Relaxed structures: Mo4S3Se5

The S and Se atoms of Mo4S3Se5 were arranged in different patterns on the sites that they share. All patterns used one cell of 12 atoms with 8 of these sites, and the atoms and the lattice relaxed.

Mo4S3Se5 (P3m1), P3m1 order with 15% unlike pairs, relaxed in PBE+D3(BJ) (VASP):
{"group": "P3m1", "cell": {"a": 3.228, "c": 24.973}, "sites": [["Mo", "1a", 0, 0, 0.3805], ["Mo", "1a", 0, 0, 0.8757], ["Mo", "1c", "2/3", "1/3", 0.1227], ["Mo", "1c", "2/3", "1/3", 0.6187], ["S", "1a", 0, 0, 0.0616], ["S", "1a", 0, 0, 0.5576], ["S", "1c", "2/3", "1/3", 0.4416], ["Se", "1a", 0, 0, 0.191], ["Se", "1a", 0, 0, 0.687], ["Se", "1c", "2/3", "1/3", 0.3122], ["Se", "1c", "2/3", "1/3", 0.8079], ["Se", "1c", "2/3", "1/3", 0.9435]]}

Mo4S3Se5 (P3m1), P3m1 order with 30% unlike pairs, relaxed in PBE+D3(BJ) (VASP):
{"group": "P3m1", "cell": {"a": 3.228, "c": 24.93}, "sites": [["Mo", "1a", 0, 0, 0.372], ["Mo", "1a", 0, 0, 0.8678], ["Mo", "1c", "2/3", "1/3", 0.1248], ["Mo", "1c", "2/3", "1/3", 0.6199], ["S", "1a", 0, 0, 0.5588], ["S", "1c", "2/3", "1/3", 0.3109], ["S", "1c", "2/3", "1/3", 0.8067], ["Se", "1a", 0, 0, 0.057], ["Se", "1a", 0, 0, 0.1929], ["Se", "1a", 0, 0, 0.6884], ["Se", "1c", "2/3", "1/3", 0.4405], ["Se", "1c", "2/3", "1/3", 0.9363]]}

Mo4S3Se5 (P3m1), P3m1 order with 25% unlike pairs, relaxed in PBE+D3(BJ) (VASP):
{"group": "P3m1", "cell": {"a": 3.227, "c": 24.963}, "sites": [["Mo", "1a", 0, 0, 0.3729], ["Mo", "1a", 0, 0, 0.8693], ["Mo", "1c", "2/3", "1/3", 0.1257], ["Mo", "1c", "2/3", "1/3", 0.6215], ["S", "1a", 0, 0, 0.5599], ["S", "1a", 0, 0, 0.6833], ["S", "1c", "2/3", "1/3", 0.3118], ["Se", "1a", 0, 0, 0.0579], ["Se", "1a", 0, 0, 0.1936], ["Se", "1c", "2/3", "1/3", 0.4412], ["Se", "1c", "2/3", "1/3", 0.8015], ["Se", "1c", "2/3", "1/3", 0.9372]]}

Mo4S3Se5 (P3m1), P3m1 order with 10% unlike pairs, relaxed in PBE+D3(BJ) (VASP):
{"group": "P3m1", "cell": {"a": 3.227, "c": 24.975}, "sites": [["Mo", "1a", 0, 0, 0.3815], ["Mo", "1a", 0, 0, 0.8681], ["Mo", "1c", "2/3", "1/3", 0.1244], ["Mo", "1c", "2/3", "1/3", 0.6204], ["S", "1a", 0, 0, 0.5587], ["S", "1a", 0, 0, 0.682], ["S", "1c", "2/3", "1/3", 0.4425], ["Se", "1a", 0, 0, 0.0566], ["Se", "1a", 0, 0, 0.1922], ["Se", "1c", "2/3", "1/3", 0.3131], ["Se", "1c", "2/3", "1/3", 0.8003], ["Se", "1c", "2/3", "1/3", 0.936]]}
